Relaxed structures: MnPt3

Films of MnPt3 with (311) faces were cut to different thicknesses. Each has the bulk's composition, and bare surfaces. The in-plane lattice was held at the bulk's, and all atoms relaxed.

The (311) surface of MnPt3 (Pm-3m), 3.5 Å film, spin-polarized, relaxed in PBEsol:
12
Lattice="5.4775 0 0 -2.7387 9.0834 0 0 0 15.3356" pbc="T T F"
Mn 0 6.668 6.543
Pt 2.739 6.713 6.528
Pt 1.339 2.134 6.666
Pt 4.138 2.134 6.666
Pt 0 4.129 7.668
Mn 2.739 4.129 7.668
Pt -1.369 8.67 7.668
Pt 1.369 8.67 7.668
Pt -1.339 6.123 8.67
Pt 1.339 6.123 8.67
Pt 2.739 1.545 8.808
Mn 0 1.59 8.793

The (311) surface of MnPt3 (Pm-3m), 4.7 Å film, spin-polarized, relaxed in PBEsol:
16
Lattice="5.4775 0 0 -2.7387 9.0834 0 0 0 16.5034" pbc="T T F"
Pt 1.354 2.317 6.592
Pt 4.123 2.317 6.592
Mn 0 6.676 6.968
Pt 2.739 6.638 7.084
Pt -1.348 8.872 7.193
Pt 1.348 8.872 7.193
Pt 0 4.294 7.646
Mn 2.739 4.165 7.681
Mn 0 1.615 8.822
Pt 2.739 1.486 8.857
Pt -1.348 5.992 9.31
Pt 1.348 5.992 9.31
Pt 2.739 8.226 9.419
Mn 0 8.188 9.536
Pt 1.384 3.463 9.911
Pt 4.093 3.463 9.911

The (311) surface of MnPt3 (Pm-3m), 5.8 Å film, spin-polarized, relaxed in PBEsol:
20
Lattice="5.4775 0 0 -2.7387 9.0834 0 0 0 17.6712" pbc="T T F"
Pt 1.339 2.155 6.65
Pt 4.139 2.155 6.65
Pt 2.739 6.642 6.59
Mn 0 6.693 6.592
Pt 0 4.276 7.448
Mn 2.739 4.172 7.635
Pt -1.365 8.716 7.636
Pt 1.365 8.716 7.636
Mn 0 1.652 8.836
Pt 2.739 1.652 8.836
Pt -1.369 6.193 8.836
Pt 1.369 6.193 8.836
Pt 1.374 3.671 10.035
Pt 4.103 3.671 10.035
Mn 0 8.215 10.036
Pt 2.739 8.111 10.224
Pt 1.339 1.148 11.021
Pt 4.139 1.148 11.021
Pt 0 5.744 11.081
Mn 2.739 5.694 11.079

The (311) surface of MnPt3 (Pm-3m), 7.0 Å film, spin-polarized, relaxed in PBEsol:
24
Lattice="5.4775 0 0 -2.7387 9.0834 0 0 0 18.839" pbc="T T F"
Mn 0 6.634 6.606
Pt 2.739 6.619 6.593
Pt 1.346 2.138 6.661
Pt 4.131 2.138 6.661
Pt 0 4.215 7.58
Mn 2.739 4.177 7.56
Pt -1.353 8.704 7.615
Pt 1.353 8.704 7.615
Pt 2.739 1.622 8.867
Mn 0 1.658 8.885
Pt -1.369 6.197 8.865
Pt 1.369 6.197 8.865
Pt 1.369 3.712 9.974
Pt 4.108 3.712 9.974
Mn 0 8.251 9.954
Pt 2.739 8.287 9.972
Pt 1.353 1.205 11.224
Pt 4.124 1.205 11.224
Pt 0 5.694 11.259
Mn 2.739 5.732 11.279
Mn 0 3.275 12.233
Pt 2.739 3.29 12.246
Pt -1.346 7.771 12.178
Pt 1.346 7.771 12.178
